Relaxed structures: GeSi2N4

In GeSi2N4, a fraction x of the Ge atoms was replaced by Hf. Every composition used one cell of 14 atoms with 2 of these sites, and the atoms and the lattice relaxed.

HfGeSi4N8 (Pm), relaxed in PBEsol (GPAW):
{"group": "Pm", "cell": {"a": 7.87, "b": 3.018, "c": 7.885, "beta": 117.84}, "sites": [["Ge", "1a", 0.5869, 0, 0.8286], ["Hf", "1b", 0.4149, 0.5, 0.1687], ["N", "1a", 0.3075, 0, 0.993], ["N", "1a", 0.3233, 0, 0.6601], ["N", "1a", 0.7094, 0, 0.6723], ["N", "1a", 0.9721, 0, 0.291], ["N", "1b", 0.0284, 0.5, 0.6944], ["N", "1b", 0.2922, 0.5, 0.3459], ["N", "1b", 0.6607, 0.5, 0.9892], ["N", "1b", 0.7004, 0.5, 0.356], ["Si", "1a", 0.161, 0, 0.7514], ["Si", "1a", 0.2261, 0, 0.4104], ["Si", "1b", 0.779, 0.5, 0.6005], ["Si", "1b", 0.838, 0.5, 0.2385]]}

HfSi2N4 (P21/m), unstable to distortion according to a learned potential, relaxed in PBEsol (GPAW):
{"group": "P2_1/m", "cell": {"a": 7.861, "b": 3.06, "c": 7.918, "beta": 114.94}, "sites": [["Hf", "2e", 0.1586, 0.25, 0.433], ["N", "2e", 0.0236, 0.25, 0.6665], ["N", "2e", 0.291, 0.75, 0.9711], ["N", "2e", 0.3191, 0.25, 0.2824], ["N", "2e", 0.3684, 0.25, 0.7012], ["Si", "2e", 0.2534, 0.25, 0.8446], ["Si", "2e", 0.3896, 0.75, 0.2165]]}
